Monoclinic K3BrCl2F6 from first principles

K3BrCl2F6 was derived from CsClF2 (R-3m) by replacing Cs by K, then replacing 33.3% of the Cl by Br in an ordered pattern.

Structure relaxed by PBEsol in our DFT code. Relaxed separately: the hybrid HSE06 (VASP), the machine-learned potential PET-MAD-S 1.6 and r2SCAN (our DFT code).

Computing times, on virtual CPUs of a shared AMD EPYC server
Method | k-points | One run
PBEsol (our DFT code) | 5×5×5 | 69 s on 1 CPU
r2SCAN (our DFT code) | 5×5×5 | 46 s on 1 CPU
HISS (our DFT code) | 3×3×3 | 74 s on 1 CPU
HSE06 (VASP) | 3×3×3 | not given
PET-MAD-S 1.6 | n/a | under 1 s on 1 CPU
One run is the wall time to compute the 12-atom cell from scratch, at fixed geometry with those k-points, plus any analysis of its bands, orbitals and charges, which differs between methods. Semilocal runs correct the energies, forces and stresses of HISS (our DFT code) and HSE06 (VASP) for a coarse k-mesh, and a single run's time leaves them out.

The formation energy's elemental references include the Br2 molecule. The HSE06 k-mesh is coarse, which can put its gap about 0.05 eV off.

Monoclinic, C2/m (No. 12), with a = 7.477 Å, b = 12.932 Å, c = 6.253 Å, β = 112.5°
F 4i (0.383, 0, 0.158), 8j (0.390, 0.3329, 0.176)
Br 2d (0, 1/2, 1/2)
Cl 4h (0, 0.1671, 1/2)
K 2a (0, 0, 0), 4g (0, 0.3322, 0)

K has 6 F at 2.65 to 2.69 Å.

At 0 K, PBEsol finds almost no stiffness against one strain.

Property | PBEsol | HSE06 | PET-MAD-S 1.6 | r2SCAN
Band gap (eV) | 2.97 | 4.90 | n/a | 3.49
Formation energy (eV/atom) | −1.766 | −1.747 | −1.856 | −1.845
Volume per atom (Å³) | 23.27 | 23.79 | 23.42 | 23.18
Harmonic-mean electron mass (m_e) | 1.189 | 1.021 | n/a | 1.243
Mean electronic permittivity | 2.13 | n/a | n/a | 2.08

In PBEsol the gap is indirect; the valence edge is mainly Br p, Cl p and F p. Local-orbital LDA in the program CP2K has no result, as its relaxation didn't settle in 14 steps.